Relaxed structures: BaPd2As2

One point defect at a time was put into BaPd2As2: Pd vacancy; Ba vacancy; Ba interstitial. The perfect cell has 30 atoms. Its lattice was held, and the atoms relaxed.

A neutral Ba interstitial in BaPd2As2 (P2/m), 30-atom cell, relaxed in PBEsol (VASP):
31
Lattice="-4.3313 4.3313 5.6005 -4.3313 -4.3313 5.6005 8.6626 -4.3313 5.6005" pbc="T T T"
Ba 0.088 0 3.078
As -2.101 -2.201 4.16
As 2.25 -2.137 4.22
As -2.101 2.201 4.16
Ba 0.093 0 6.209
As -2.094 -2.148 7.036
As -2.094 2.148 7.036
As 2.25 -2.211 7.069
Pd -4.276 -1.528 8.123
Pd -4.276 1.528 8.123
Pd -1.478 -4.331 8.161
Pd 5.993 -4.331 8.208
Pd 2.219 -4.331 8.43
Pd 4.365 -2.1 8.391
Pd 0.112 -6.52 8.509
Pd 0.112 -2.143 8.509
Pd 2.265 0 8.458
Pd -2.005 0 8.552
As 2.239 -6.485 9.826
As -2.081 -2.195 9.821
As 2.239 -2.178 9.826
Ba 4.42 -4.331 11.01
Ba -4.227 0 11.138
Ba 0.037 -4.331 11.243
Ba 0.04 0 11.165
As 2.205 -6.487 12.593
As 2.205 -2.175 12.593
As -2.082 -2.12 12.669
Pd 2.076 -4.331 13.944
Pd 0.033 -2.231 13.991
Ba 0.076 -4.331 16.572
